ScTi2Ru3 (P4/mmm)

The starting structure is a calculated one from the Open Quantum Materials Database.

The geometry is from r2SCAN (our DFT code, 500 eV cutoff) under symmetry constraints. Single-point runs followed with the hybrid HSE06 (our DFT code). Values from PBEsol (our DFT code) and the machine-learned potential PET-MAD-S 1.6 follow a separate relaxation.

Computing times, on virtual CPUs of a shared AMD EPYC server
Method | k-points | One run
r2SCAN (our DFT code) | 12×12×4 | 47 s on 1 CPU
r2SCAN (VASP) | 12×12×4 | not given
PBEsol (our DFT code) | 12×12×4 | 31 s on 1 CPU
mBEEF (VASP) | 12×12×4 | not given
r2SCAN+SOC (our DFT code) | 12×12×4 | 55 s on 2 CPUs
HSE06 (our DFT code) | 11×11×4 | 88 s on 6 CPUs
HISS (our DFT code) | 11×11×4 | 98 s on 6 CPUs
PET-MAD-S 1.6 | n/a | under 1 s on 1 CPU
One run is the wall time to compute the 6-atom cell from scratch, at fixed geometry with those k-points, plus any analysis of its bands, orbitals and charges, which differs between methods.

HSE06 tends to make a metal's bands too wide and its moments too large, so a GGA is often nearer to measurement. The density of states is a broadened average over interpolated bands, and can be 20% or more from the value at the Fermi level itself.

{"space_group": "P4/mmm (No. 123)", "abc_angstrom": [3.096, 3.096, 9.403], "angles": [90, 90, 90], "sites": [["Sc", "1a", 0, 0, 0], ["Ti", "2g", 0, 0, 0.3351], ["Ru", "1d", 0.5, 0.5, 0.5], ["Ru", "2h", 0.5, 0.5, 0.1807]]}

Formation energy (eV/atom): r2SCAN gives −0.786, PBEsol gives −0.695, PET-MAD-S 1.6 gives −0.795
Volume per atom (Å³): r2SCAN gives 15.03, PBEsol gives 14.71, PET-MAD-S 1.6 gives 15.14
Bulk modulus (GPa): PBEsol gives 203, PET-MAD-S 1.6 gives 161
Density of states at E_F (states/eV per atom): r2SCAN gives 0.34, HSE06 gives 0.27, PBEsol gives 0.36
Shear modulus (GPa): PBEsol gives 96, PET-MAD-S 1.6 gives 82
Debye temperature from elasticity (K): PBEsol gives 461, PET-MAD-S 1.6 gives 425
Highest phonon at Γ (cm⁻¹): PBEsol gives 355, PET-MAD-S 1.6 gives 357

It has no band gap in r2SCAN. It has none in HSE06 or HISS either.

At 0 K, PBEsol finds no imaginary vibration at the zone centre.